Computed properties of Mg2LaTaSe6 (R-3)

Mg2LaTaSe6 was modelled from Ba2LaTaO6 (R-3) by replacing O by Se, then replacing Ba by Mg.

Our DFT code relaxed the cell in r2SCAN, with our DFT code's soft PAW datasets, plane waves to 500 eV, Gaussian smearing of 0.02 eV. That geometry also served for the hybrid HSE06 (VASP). A copy was also relaxed with PBEsol (our DFT code).

Computing times, on virtual CPUs of a shared AMD EPYC server
Method | k-points | One run
r2SCAN (our DFT code) | 5×5×5 | 56 s on 1 CPU
PBEsol (our DFT code) | 5×5×5 | 36 s on 1 CPU
TPSSh (VASP) | 3×3×3 | not given
HSE06 (VASP) | 3×3×3 | not given
One run is the wall time to compute the 10-atom cell from scratch, at fixed geometry with those k-points, plus any analysis of its bands, orbitals and charges, which differs between methods.

An atom moved by 1.0 Å as the cell relaxed, so its bonds may not be those that it was built with.

Property | Method and value
Band gap (eV) | r2SCAN gives 0.92, HSE06 gives 1.23, PBEsol gives 0.61
Formation energy (eV/atom) | r2SCAN gives −1.332, PBEsol gives −1.110
Volume per atom (Å³) | r2SCAN gives 26.03, PBEsol gives 25.37
Bulk modulus (GPa) | PBEsol gives 52

In r2SCAN the gap is nearly direct; the valence edge is mainly Se p; the conduction edge is mainly Ta d. GAM in the program VASP disagrees on the formation energy, giving −0.690 eV/atom. PBEsol in the program GPAW has no result, as it didn't converge within the allowed steps.

At 0 K, r2SCAN finds it unstable, with imaginary vibration at the zone centre (down to 38i cm⁻¹).

The crystal is trigonal (R-3). Its primitive cell in POSCAR format:
Mg2LaTaSe6
1.0
3.52 2.0323 6.0646
-3.52 2.0323 6.0646
0 -4.0645 6.0646
Se Mg La Ta
6 2 1 1
Direct
0.2893 0.5677 0.8879
0.7107 0.4323 0.1121
0.8879 0.2893 0.5677
0.1121 0.7107 0.4323
0.5677 0.8879 0.2893
0.4323 0.1121 0.7107
0.3168 0.3168 0.3168
0.6832 0.6832 0.6832
0 0 0
0.5 0.5 0.5